Relaxed structures: InBNP

Hydrostatic pressure was applied to InBNP. The atoms and the lattice relaxed at each pressure.

InBNP (R3m), relaxed in r2SCAN (VASP):
{"group": "R3m", "cell": {"a": 3.377, "c": 16.905}, "sites": [["B", "3a", 0, 0, 0.5147], ["In", "3a", 0, 0, 0.9907], ["N", "3a", 0, 0, 0.6048], ["P", "3a", 0, 0, 0.1398]]}

InBNP (R3m), relaxed in WC (GPAW):
{"group": "R3m", "cell": {"a": 3.357, "c": 16.863}, "sites": [["B", "3a", 0, 0, 0.5144], ["In", "3a", 0, 0, 0.9911], ["N", "3a", 0, 0, 0.6046], ["P", "3a", 0, 0, 0.1399]]}

InBNP (R3m), relaxed in SCAN+rVV10 (VASP):
{"group": "R3m", "cell": {"a": 3.363, "c": 16.852}, "sites": [["B", "3a", 0, 0, 0.4856], ["In", "3a", 0, 0, 0.009], ["N", "3a", 0, 0, 0.3953], ["P", "3a", 0, 0, 0.8601]]}

InBNP (R3m), relaxed in HSEsol (VASP):
{"group": "R3m", "cell": {"a": 3.345, "c": 16.754}, "sites": [["B", "3a", 0, 0, 0.5145], ["In", "3a", 0, 0, 0.9905], ["N", "3a", 0, 0, 0.6052], ["P", "3a", 0, 0, 0.1397]]}

InBNP (R3m), relaxed in HSE06 (VASP):
{"group": "R3m", "cell": {"a": 3.367, "c": 16.839}, "sites": [["B", "3a", 0, 0, 0.5147], ["In", "3a", 0, 0, 0.9904], ["N", "3a", 0, 0, 0.6051], ["P", "3a", 0, 0, 0.1398]]}

InBNP (R3m), at 5 GPa, relaxed in r2SCAN (VASP):
{"group": "R3m", "cell": {"a": 3.334, "c": 16.763}, "sites": [["B", "3a", 0, 0, 0.4858], ["In", "3a", 0, 0, 0.0086], ["N", "3a", 0, 0, 0.3953], ["P", "3a", 0, 0, 0.8603]]}

InBNP (R3m), at 5 GPa, relaxed in PBEsol (VASP):
{"group": "R3m", "cell": {"a": 3.316, "c": 16.727}, "sites": [["B", "3a", 0, 0, 0.4861], ["In", "3a", 0, 0, 0.0082], ["N", "3a", 0, 0, 0.3955], ["P", "3a", 0, 0, 0.8602]]}

InBNP (R3m), at 5 GPa, relaxed in WC (GPAW):
{"group": "R3m", "cell": {"a": 3.314, "c": 16.718}, "sites": [["B", "3a", 0, 0, 0.514], ["In", "3a", 0, 0, 0.9918], ["N", "3a", 0, 0, 0.6045], ["P", "3a", 0, 0, 0.1397]]}

InBNP (R3m), at 5 GPa, relaxed in SCAN+rVV10 (VASP):
{"group": "R3m", "cell": {"a": 3.32, "c": 16.716}, "sites": [["B", "3a", 0, 0, 0.5139], ["In", "3a", 0, 0, 0.9917], ["N", "3a", 0, 0, 0.6046], ["P", "3a", 0, 0, 0.1398]]}

InBNP (R3m), at 5 GPa, relaxed in HSEsol (VASP):
{"group": "R3m", "cell": {"a": 3.306, "c": 16.626}, "sites": [["B", "3a", 0, 0, 0.5141], ["In", "3a", 0, 0, 0.9911], ["N", "3a", 0, 0, 0.6051], ["P", "3a", 0, 0, 0.1396]]}

InBNP (R3m), at 5 GPa, relaxed in HSE06 (VASP):
{"group": "R3m", "cell": {"a": 3.326, "c": 16.702}, "sites": [["B", "3a", 0, 0, 0.5143], ["In", "3a", 0, 0, 0.991], ["N", "3a", 0, 0, 0.605], ["P", "3a", 0, 0, 0.1397]]}

InBNP (R3m), at 10 GPa, relaxed in r2SCAN (VASP):
{"group": "R3m", "cell": {"a": 3.296, "c": 16.642}, "sites": [["B", "3a", 0, 0, 0.5138], ["In", "3a", 0, 0, 0.992], ["N", "3a", 0, 0, 0.6046], ["P", "3a", 0, 0, 0.1396]]}

InBNP (R3m), at 10 GPa, relaxed in PBEsol (VASP):
{"group": "R3m", "cell": {"a": 3.278, "c": 16.606}, "sites": [["B", "3a", 0, 0, 0.4865], ["In", "3a", 0, 0, 0.0076], ["N", "3a", 0, 0, 0.3956], ["P", "3a", 0, 0, 0.8603]]}

InBNP (R3m), at 10 GPa, relaxed in WC (GPAW):
{"group": "R3m", "cell": {"a": 3.277, "c": 16.598}, "sites": [["B", "3a", 0, 0, 0.5136], ["In", "3a", 0, 0, 0.9923], ["N", "3a", 0, 0, 0.6044], ["P", "3a", 0, 0, 0.1396]]}

InBNP (R3m), at 10 GPa, relaxed in SCAN+rVV10 (VASP):
{"group": "R3m", "cell": {"a": 3.283, "c": 16.602}, "sites": [["B", "3a", 0, 0, 0.4865], ["In", "3a", 0, 0, 0.0077], ["N", "3a", 0, 0, 0.3955], ["P", "3a", 0, 0, 0.8603]]}

InBNP (R3m), at 10 GPa, relaxed in HSEsol (VASP):
{"group": "R3m", "cell": {"a": 3.271, "c": 16.508}, "sites": [["B", "3a", 0, 0, 0.5138], ["In", "3a", 0, 0, 0.9917], ["N", "3a", 0, 0, 0.605], ["P", "3a", 0, 0, 0.1395]]}

InBNP (R3m), at 10 GPa, relaxed in HSE06 (VASP):
{"group": "R3m", "cell": {"a": 3.289, "c": 16.583}, "sites": [["B", "3a", 0, 0, 0.5139], ["In", "3a", 0, 0, 0.9916], ["N", "3a", 0, 0, 0.6049], ["P", "3a", 0, 0, 0.1396]]}

InBNP (R3m), at 15 GPa, relaxed in r2SCAN (VASP):
{"group": "R3m", "cell": {"a": 3.263, "c": 16.538}, "sites": [["B", "3a", 0, 0, 0.4865], ["In", "3a", 0, 0, 0.0075], ["N", "3a", 0, 0, 0.3955], ["P", "3a", 0, 0, 0.8605]]}

InBNP (R3m), at 15 GPa, relaxed in PBEsol (VASP):
{"group": "R3m", "cell": {"a": 3.244, "c": 16.501}, "sites": [["B", "3a", 0, 0, 0.4868], ["In", "3a", 0, 0, 0.0071], ["N", "3a", 0, 0, 0.3958], ["P", "3a", 0, 0, 0.8604]]}

InBNP (R3m), at 15 GPa, relaxed in WC (GPAW):
{"group": "R3m", "cell": {"a": 3.243, "c": 16.494}, "sites": [["B", "3a", 0, 0, 0.5133], ["In", "3a", 0, 0, 0.9929], ["N", "3a", 0, 0, 0.6043], ["P", "3a", 0, 0, 0.1396]]}

InBNP (R3m), at 15 GPa, relaxed in SCAN+rVV10 (VASP):
{"group": "R3m", "cell": {"a": 3.251, "c": 16.498}, "sites": [["B", "3a", 0, 0, 0.4868], ["In", "3a", 0, 0, 0.0071], ["N", "3a", 0, 0, 0.3957], ["P", "3a", 0, 0, 0.8604]]}

InBNP (R3m), at 15 GPa, relaxed in HSEsol (VASP):
{"group": "R3m", "cell": {"a": 3.239, "c": 16.409}, "sites": [["B", "3a", 0, 0, 0.4865], ["In", "3a", 0, 0, 0.0078], ["N", "3a", 0, 0, 0.3951], ["P", "3a", 0, 0, 0.8606]]}

InBNP (R3m), at 15 GPa, relaxed in HSE06 (VASP):
{"group": "R3m", "cell": {"a": 3.256, "c": 16.48}, "sites": [["B", "3a", 0, 0, 0.4864], ["In", "3a", 0, 0, 0.0079], ["N", "3a", 0, 0, 0.3953], ["P", "3a", 0, 0, 0.8604]]}
